Relaxed structures: Mg8SiGe3

One point defect at a time was put into Mg8SiGe3: Mg vacancy; Ge vacancy; Ge interstitial. The perfect cell has 24 atoms. Its lattice was held, and the atoms relaxed.

Mg8SiGe3 (Pm-3m), relaxed in vdW-DF3-opt2 (Quantum ESPRESSO):
{"group": "Pm-3m", "cell": {"a": 6.358}, "sites": [["Ge", "3c", 0, 0.5, 0.5], ["Mg", "8g", 0.2497, 0.2497, 0.2497], ["Si", "1a", 0, 0, 0]]}

A neutral Mg vacancy in Mg8SiGe3 (Pm-3m), 24-atom cell, relaxed in PBEsol (GPAW):
{"group": "R3m", "cell": {"a": 8.988, "c": 22.017}, "sites": [["Ge", "9b", 0.0028, 0.5014, 0.0004], ["Ge", "9b", 0.1674, 0.3349, 0.8333], ["Mg", "3a", 0, 0, 0.125], ["Mg", "3a", 0, 0, 0.3752], ["Mg", "3a", 0, 0, 0.8753], ["Mg", "9b", 0.0026, 0.5013, 0.1245], ["Mg", "9b", 0.0108, 0.5054, 0.3721], ["Mg", "9b", 0.1672, 0.3343, 0.9588], ["Mg", "9b", 0.1744, 0.3489, 0.2116], ["Si", "3a", 0, 0, 0.0005], ["Si", "3a", 0, 0, 0.4973]]}

A neutral Mg vacancy in Mg8SiGe3 (Pm-3m), 24-atom cell, relaxed in vdW-DF3-opt2 (Quantum ESPRESSO):
{"group": "R3m", "cell": {"a": 8.992, "c": 22.025}, "sites": [["Ge", "9b", 0.0038, 0.5019, 0.0005], ["Ge", "9b", 0.1674, 0.3349, 0.8332], ["Mg", "3a", 0, 0, 0.125], ["Mg", "3a", 0, 0, 0.3752], ["Mg", "3a", 0, 0, 0.8751], ["Mg", "9b", 0.0021, 0.5011, 0.1246], ["Mg", "9b", 0.0128, 0.5064, 0.3717], ["Mg", "9b", 0.1672, 0.3345, 0.9587], ["Mg", "9b", 0.1742, 0.3484, 0.2118], ["Si", "3a", 0, 0, 0.0005], ["Si", "3a", 0, 0, 0.4977]]}

A neutral Mg vacancy in Mg8SiGe3 (Pm-3m), 24-atom cell, relaxed in LDA (SIESTA):
{"group": "R3m", "cell": {"a": 8.938, "c": 21.894}, "sites": [["Ge", "9b", 0.0034, 0.5017, 0.0005], ["Ge", "9b", 0.1674, 0.3348, 0.8332], ["Mg", "3a", 0, 0, 0.1249], ["Mg", "3a", 0, 0, 0.3752], ["Mg", "3a", 0, 0, 0.8752], ["Mg", "9b", 0.0022, 0.5011, 0.1247], ["Mg", "9b", 0.0108, 0.5054, 0.3722], ["Mg", "9b", 0.1672, 0.3344, 0.9588], ["Mg", "9b", 0.1733, 0.3467, 0.2113], ["Si", "3a", 0, 0, 0.0005], ["Si", "3a", 0, 0, 0.4977]]}

A neutral Ge vacancy in Mg8SiGe3 (Pm-3m), 24-atom cell, spin-polarized, relaxed in r2SCAN (VASP):
{"group": "I4/mmm", "cell": {"a": 8.976, "c": 12.694}, "sites": [["Ge", "2a", 0, 0, 0], ["Ge", "8f", 0.25, 0.25, 0.25], ["Mg", "16n", 0, 0.247, 0.3772], ["Mg", "16n", 0, 0.2508, 0.1249], ["Si", "4c", 0, 0.5, 0]]}

A neutral Ge vacancy in Mg8SiGe3 (Pm-3m), 24-atom cell, spin-polarized, relaxed in PBEsol (GPAW):
{"group": "I4/mmm", "cell": {"a": 8.988, "c": 12.712}, "sites": [["Ge", "2a", 0, 0, 0], ["Ge", "8f", 0.25, 0.25, 0.25], ["Mg", "16n", 0, 0.2466, 0.3776], ["Mg", "16n", 0, 0.2511, 0.1248], ["Si", "4c", 0, 0.5, 0]]}

A neutral Ge vacancy in Mg8SiGe3 (Pm-3m), 24-atom cell, spin-polarized, relaxed in LDA (SIESTA) (doubtful):
{"group": "I4/mmm", "cell": {"a": 8.938, "c": 12.641}, "sites": [["Ge", "2a", 0, 0, 0], ["Ge", "8f", 0.25, 0.25, 0.25], ["Mg", "16n", 0, 0.246, 0.378], ["Mg", "16n", 0, 0.2511, 0.1252], ["Si", "4c", 0, 0.5, 0]]}

A neutral Ge interstitial in Mg8SiGe3 (Pm-3m), 24-atom cell, spin-polarized, relaxed in r2SCAN (VASP):
{"group": "Fm-3m", "cell": {"a": 12.694}, "sites": [["Ge", "4b", 0, 0, 0.5], ["Ge", "24e", 0, 0, 0.2484], ["Mg", "32f", 0.1241, 0.1241, 0.1241], ["Mg", "32f", 0.1276, 0.1276, 0.3724], ["Si", "8c", 0.25, 0.25, 0.25]]}

A neutral Ge interstitial in Mg8SiGe3 (Pm-3m), 24-atom cell, spin-polarized, relaxed in PBEsol (GPAW) (doubtful):
{"group": "Fm-3m", "cell": {"a": 12.712}, "sites": [["Ge", "4b", 0, 0, 0.5], ["Ge", "24e", 0, 0, 0.2505], ["Mg", "32f", 0.1247, 0.1247, 0.1247], ["Mg", "32f", 0.1289, 0.1289, 0.3711], ["Si", "8c", 0.25, 0.25, 0.25]]}

A neutral Ge interstitial in Mg8SiGe3 (Pm-3m), 24-atom cell, spin-polarized, relaxed in LDA (SIESTA):
{"group": "Fm-3m", "cell": {"a": 12.641}, "sites": [["Ge", "4b", 0, 0, 0.5], ["Ge", "24e", 0, 0, 0.2495], ["Mg", "32f", 0.1241, 0.1241, 0.1241], ["Mg", "32f", 0.1282, 0.1282, 0.3718], ["Si", "8c", 0.25, 0.25, 0.25]]}
